Relaxed structures: KScTi2O6

In KScTi2O6, every Ti atom was replaced by Zr, Sn or Hf. Each began in the structure of KScTi2O6, and the atoms and the lattice relaxed within its symmetry.

KScZr2O6 (Pmm2), held on the lattice of KScTi2O6, relaxed in PBE (VASP):
{"group": "Pmm2", "cell": {"a": 3.491, "b": 7.552, "c": 4.886}, "sites": [["K", "1d", 0.5, 0.5, 0.3834], ["O", "1a", 0, 0, 0.0327], ["O", "1b", 0, 0.5, 0.7905], ["O", "2g", 0, 0.1719, 0.4777], ["O", "2h", 0.5, 0.2473, 0.056], ["Sc", "1c", 0.5, 0, 0.2916], ["Zr", "2g", 0, 0.2431, 0.8571]]}
